Relaxed structures: LaZrNi2Ge2

Films of LaZrNi2Ge2 with (11-20) faces were cut to different thicknesses. Each has the bulk's composition, and bare surfaces. Indices refer to the conventional cell of the ordered crystal (P-3m1). The in-plane lattice was held at the bulk's, and all atoms relaxed.

LaZrNi2Ge2 (P-3m1), relaxed in r2SCAN+rVV10:
{"group": "P-3m1", "cell": {"a": 4.177, "c": 7.223}, "sites": [["Ge", "2d", "1/3", "2/3", 0.7117], ["La", "1a", 0, 0, 0], ["Ni", "2d", "1/3", "2/3", 0.3244], ["Zr", "1b", 0, 0, 0.5]]}

The (11-20) surface of LaZrNi2Ge2 (P-3m1), 4.2 Å film, relaxed in r2SCAN:
12
Lattice="7.2603 0 0 0 7.2537 0 0 0 15.0837" pbc="T T F"
Zr 3.63 3.627 6.41
Ge 2.064 1.327 6.485
Ge 5.196 5.927 6.485
Ni 4.457 0.978 6.614
Ni 2.804 6.275 6.614
La 0 3.627 6.83
La 0 0 8.254
Ni 2.804 2.649 8.47
Ni 4.457 4.605 8.47
Ge 5.196 2.3 8.599
Ge 2.064 4.953 8.599
Zr 3.63 0 8.673

The (11-20) surface of LaZrNi2Ge2 (P-3m1), 4.2 Å film, relaxed in PBEsol:
12
Lattice="7.1359 0 0 0 7.2177 0 0 0 15.0837" pbc="T T F"
Zr 3.568 3.609 6.348
Ge 2.009 1.287 6.481
Ge 5.127 5.931 6.481
Ni 4.382 0.996 6.662
Ni 2.754 6.222 6.662
La 0 3.609 6.78
La 0 0 8.303
Ni 2.754 2.613 8.421
Ni 4.382 4.605 8.421
Ge 5.127 2.322 8.602
Ge 2.009 4.896 8.602
Zr 3.568 0 8.736

The (11-20) surface of LaZrNi2Ge2 (P-3m1), 4.2 Å film, relaxed in r2SCAN+rVV10:
12
Lattice="7.2218 0 0 0 7.2354 0 0 0 15.0837" pbc="T T F"
Zr 3.611 3.618 6.375
Ge 2.046 1.305 6.482
Ge 5.176 5.93 6.482
Ni 4.428 0.987 6.641
Ni 2.794 6.249 6.641
La 0 3.618 6.805
La 0 0 8.279
Ni 2.794 2.631 8.443
Ni 4.428 4.604 8.443
Ge 5.176 2.312 8.602
Ge 2.046 4.923 8.602
Zr 3.611 0 8.709

The (11-20) surface of LaZrNi2Ge2 (P-3m1), 6.3 Å film, relaxed in r2SCAN:
18
Lattice="7.2603 0 0 0 7.2537 0 0 0 17.1674" pbc="T T F"
Ge 2.222 1.292 6.39
Ge 5.039 5.961 6.39
La 0 3.627 6.462
Ni 4.718 1.079 6.627
Ni 2.543 6.174 6.627
Zr 3.63 3.627 6.888
La 0 0 8.584
Zr 3.63 0 8.584
Ge 5.454 2.369 8.584
Ni 1.898 2.463 8.584
Ni 5.362 4.791 8.584
Ge 1.807 4.885 8.584
Zr 3.63 3.627 10.28
Ni 4.718 1.079 10.541
Ni 2.543 6.174 10.541
La 0 3.627 10.705
Ge 2.222 1.292 10.778
Ge 5.039 5.961 10.778

The (11-20) surface of LaZrNi2Ge2 (P-3m1), 6.3 Å film, relaxed in PBEsol:
18
Lattice="7.1359 0 0 0 7.2177 0 0 0 17.1674" pbc="T T F"
Ge 2.196 1.268 6.397
La 0 3.609 6.434
Ge 4.94 5.95 6.397
Ni 4.699 1.108 6.647
Ni 2.437 6.109 6.647
Zr 3.568 3.609 6.917
La 0 0 8.584
Zr 3.568 0 8.584
Ni 1.801 2.414 8.584
Ge 5.405 2.39 8.584
Ge 1.731 4.828 8.584
Ni 5.335 4.804 8.584
Zr 3.568 3.609 10.25
Ni 4.699 1.108 10.52
Ni 2.437 6.109 10.52
La 0 3.609 10.733
Ge 2.196 1.268 10.77
Ge 4.94 5.95 10.77

The (11-20) surface of LaZrNi2Ge2 (P-3m1), 6.3 Å film, relaxed in r2SCAN+rVV10:
18
Lattice="7.2218 0 0 0 7.2354 0 0 0 17.1674" pbc="T T F"
Ge 2.212 1.282 6.391
La 0 3.618 6.449
Ge 5.01 5.954 6.391
Ni 4.712 1.087 6.633
Ni 2.51 6.148 6.633
Zr 3.611 3.618 6.891
La 0 0 8.584
Zr 3.611 0 8.584
Ni 1.879 2.446 8.584
Ge 5.436 2.373 8.584
Ni 5.343 4.789 8.584
Ge 1.785 4.862 8.584
Zr 3.611 3.618 10.276
Ni 4.712 1.087 10.534
Ni 2.51 6.148 10.534
La 0 3.618 10.718
Ge 2.212 1.282 10.776
Ge 5.01 5.954 10.776

The (11-20) surface of LaZrNi2Ge2 (P-3m1), 8.3 Å film, relaxed in r2SCAN:
24
Lattice="7.2603 0 0 0 7.2537 0 0 0 19.251" pbc="T T F"
Ge 2.181 1.314 6.431
Ge 5.08 5.939 6.431
La 0 3.627 6.502
Ni 4.532 0.99 6.701
Ni 2.728 6.264 6.701
Zr 3.63 3.627 6.905
La 0 0 8.368
Ge 5.431 2.354 8.566
Ni 1.986 2.478 8.612
Ni 5.274 4.775 8.612
Ge 1.83 4.9 8.566
Zr 3.63 0 8.824
Zr 3.63 3.627 10.427
Ni 5.274 1.149 10.639
Ni 1.986 6.105 10.639
Ge 1.83 1.273 10.685
Ge 5.431 5.981 10.685
La 0 3.627 10.883
Zr 3.63 0 12.346
Ni 2.728 2.637 12.55
Ni 4.532 4.617 12.55
La 0 0 12.749
Ge 5.08 2.313 12.82
Ge 2.181 4.941 12.82

The (11-20) surface of LaZrNi2Ge2 (P-3m1), 8.3 Å film, relaxed in PBEsol:
24
Lattice="7.1359 0 0 0 7.2177 0 0 0 19.251" pbc="T T F"
Ge 2.135 1.297 6.434
Ge 5.001 5.921 6.434
La 0 3.609 6.502
Ni 4.485 1.004 6.716
Ni 2.651 6.214 6.716
Zr 3.568 3.609 6.91
La 0 0 8.361
Ge 5.346 2.352 8.582
Ni 1.917 2.458 8.606
Ni 5.219 4.76 8.606
Ge 1.79 4.866 8.582
Zr 3.568 0 8.828
Zr 3.568 3.609 10.423
Ni 5.219 1.151 10.645
Ni 1.917 6.067 10.645
Ge 1.79 1.257 10.669
Ge 5.346 5.961 10.669
La 0 3.609 10.89
Zr 3.568 0 12.341
Ni 2.651 2.605 12.535
Ni 4.485 4.613 12.535
La 0 0 12.749
Ge 5.001 2.312 12.817
Ge 2.135 4.905 12.817

The (11-20) surface of LaZrNi2Ge2 (P-3m1), 8.3 Å film, relaxed in r2SCAN+rVV10:
24
Lattice="7.2218 0 0 0 7.2354 0 0 0 19.251" pbc="T T F"
Ge 2.167 1.306 6.43
Ge 5.055 5.929 6.43
La 0 3.618 6.496
Ni 4.517 0.993 6.706
Ni 2.705 6.242 6.706
Zr 3.611 3.618 6.9
La 0 0 8.374
Ge 5.403 2.354 8.569
Ni 1.974 2.465 8.612
Ni 5.248 4.771 8.612
Ge 1.819 4.882 8.569
Zr 3.611 0 8.826
Zr 3.611 3.618 10.425
Ni 5.248 1.153 10.639
Ni 1.974 6.082 10.639
Ge 1.819 1.264 10.683
Ge 5.403 5.971 10.683
La 0 3.618 10.877
Zr 3.611 0 12.351
Ni 2.705 2.625 12.545
Ni 4.517 4.611 12.545
La 0 0 12.755
Ge 5.055 2.312 12.821
Ge 2.167 4.924 12.821
